Relaxed structures: SrHfRu4Si4

Films of SrHfRu4Si4 with (010) faces were cut to different thicknesses. Each has the bulk's composition, and bare surfaces. Indices refer to the conventional cell of the ordered crystal (C2/m). On the tetragonal axes of the simpler crystal in which Sr and Hf aren't told apart, (010) is of the type {100}. The in-plane lattice was held at the bulk's, and all atoms relaxed.

The (010) surface of SrHfRu4Si4 (C2/m), 4.1 Å film, relaxed in PBEsol (VASP):
20
Lattice="8.2922 -0.0035 0 -4.1251 9.4388 0 0 0 15.0648" pbc="T T F"
Sr -2.063 4.719 6.214
Si 6.293 1.281 6.393
Si -2.126 8.154 6.393
Si 1.984 1.227 6.502
Ru 4.114 2.216 6.549
Ru 0.053 7.219 6.549
Si 2.183 8.208 6.502
Ru 0.036 2.434 6.577
Ru 4.131 7.001 6.577
Hf 2.084 4.718 7.274
Hf 4.146 -0.002 7.791
Ru 6.194 2.282 8.488
Ru 2.116 2.499 8.515
Ru 2.052 6.936 8.515
Ru -2.027 7.153 8.488
Si 4.245 3.489 8.563
Si -0.078 5.947 8.563
Si -0.063 3.434 8.672
Si 4.23 6.001 8.672
Sr 0 0 8.851

The (010) surface of SrHfRu4Si4 (C2/m), 6.2 Å film, relaxed in PBEsol (VASP):
30
Lattice="8.2922 -0.0035 0 -4.1251 9.4388 0 0 0 17.1296" pbc="T T F"
Sr -2.063 4.719 6.132
Si 2.127 1.08 6.515
Si 6.285 1.38 6.462
Ru 0.189 2.454 6.516
Ru 3.978 6.982 6.516
Si -2.118 8.056 6.462
Si 2.041 8.355 6.515
Ru 4.113 2.312 6.579
Ru 0.054 7.123 6.579
Hf 2.084 4.718 6.999
Sr 0 0 8.565
Hf 4.146 -0.002 8.565
Ru 2.13 2.276 8.565
Ru 6.254 2.441 8.565
Si 0.084 3.49 8.565
Si 4.141 3.491 8.565
Si 0.027 5.944 8.565
Si 4.083 5.945 8.565
Ru -2.087 6.994 8.565
Ru 2.037 7.159 8.565
Hf 2.084 4.718 10.131
Si 2.127 1.08 10.615
Ru 4.113 2.312 10.55
Ru 0.189 2.454 10.613
Ru 3.978 6.982 10.613
Ru 0.054 7.123 10.55
Si 2.041 8.355 10.615
Si 6.285 1.38 10.667
Si -2.118 8.056 10.667
Sr -2.063 4.719 10.998

The (010) surface of SrHfRu4Si4 (C2/m), 8.3 Å film, relaxed in PBEsol (VASP):
40
Lattice="8.2922 -0.0035 0 -4.1251 9.4388 0 0 0 19.1945" pbc="T T F"
Sr -2.063 4.719 6.131
Si 6.228 1.339 6.423
Si -2.061 8.097 6.423
Ru 0.128 2.447 6.529
Ru 4.039 6.988 6.529
Si 2.104 1.165 6.564
Ru 4.086 2.354 6.566
Ru 0.082 7.081 6.566
Si 2.063 8.271 6.564
Hf 2.084 4.718 7.066
Sr 0 0 8.505
Hf 4.146 -0.002 8.457
Ru 6.202 2.357 8.527
Ru -2.035 7.078 8.527
Ru 2.111 2.398 8.617
Si 0.019 3.468 8.604
Si 4.162 3.532 8.567
Si 0.006 5.903 8.567
Si 4.148 5.968 8.604
Ru 2.056 7.037 8.617
Si 2.068 1.184 10.627
Si 6.21 1.248 10.591
Ru 4.118 2.318 10.577
Ru 0.049 7.118 10.577
Si -2.043 8.187 10.591
Si 2.099 8.252 10.627
Ru 0.027 2.359 10.668
Sr -2.063 4.719 10.69
Hf 2.084 4.718 10.737
Ru 4.14 7.076 10.668
Hf 4.146 -0.002 12.129
Ru 2.144 2.362 12.628
Si 4.125 3.551 12.631
Si 0.042 5.884 12.631
Ru 2.023 7.074 12.628
Ru 6.101 2.269 12.666
Ru -1.934 7.166 12.666
Si 0.002 3.377 12.772
Si 4.165 6.058 12.772
Sr 0 0 13.064
